Crystal record: HfVTi2O8 (Pmm2)

This crystal was built from HfZrTi2O8 (Pmm2; itself made from HfO2 by substitution) by replacing Zr by V.

Method
We optimised the atoms and lattice with plane-wave r2SCAN in our DFT code, keeping the symmetry. We then ran PBEsol+U (VASP; U = 3 eV on Ti d, U = 3.25 eV on V d) on the result. For comparison we relaxed it with the machine-learned potential MACE-MPA-0+D3(BJ).

Computing times, on virtual CPUs of a shared Intel Xeon (Granite Rapids) server
Method | k-points | One run
r2SCAN (our DFT code) | 9×9×3 | 1.7 min on 8 CPUs
r2SCAN (VASP) | 9×9×3 | not given
PBEsol+U (VASP) | 9×9×3 | not given
r2SCAN+D3(BJ) (our DFT code) | 9×9×3 | 3.3 min on 2 CPUs
MACE-MPA-0+D3(BJ) | n/a | under 1 s on 1 CPU
One run is the wall time to compute the 12-atom cell from scratch, at fixed geometry with those k-points, plus any analysis of its bands, orbitals and charges, which differs between methods.

A machine-learned potential finds that this structure, once disturbed, distorts and gains at least 117 meV per atom. Bulk HfVTi2O8 was computed with parallel spins. At its relaxed geometry under PBEsol, the lower of two antiparallel starts ends within 15 meV per magnetic atom, so the true order is left open.

Structure
The crystal is orthorhombic, Pmm2 (No. 25), with a = 3.382 Å, b = 3.434 Å, c = 10.385 Å. Its sites are O 1b (0, 1/2, 0.3292), 1c (1/2, 0, 0.4045), 1c (1/2, 0, 0.1629), 1b (0, 1/2, 0.0820), 1b (0, 1/2, 0.8344), 1c (1/2, 0, 0.9179), 1c (1/2, 0, 0.6718), 1b (0, 1/2, 0.5973); Ti 1d (1/2, 1/2, 0.2443), 1a (0, 0, 0.0013); V 1d (1/2, 1/2, 0.7525); Hf 1a (0, 0, 0.5019).

Properties
Property | r2SCAN | PBEsol+U | MACE-MPA-0+D3(BJ)
Band gap (eV) | 0.00 | 0.32 | n/a
Formation energy (eV/atom) | −3.102 | n/a | n/a
Spin moment per atom (μB) | 0.08 | 0.08 | n/a
Volume per atom (Å³) | 10.05 | n/a | 10.05

It has no band gap in r2SCAN. The hybrid B3LYP+D3(BJ) in our DFT code has no result, as its electronic state failed the program's own checks.

Stability
At 0 K, MACE-MPA-0+D3(BJ) finds it unstable, with imaginary vibration at the zone centre (down to 122i cm⁻¹).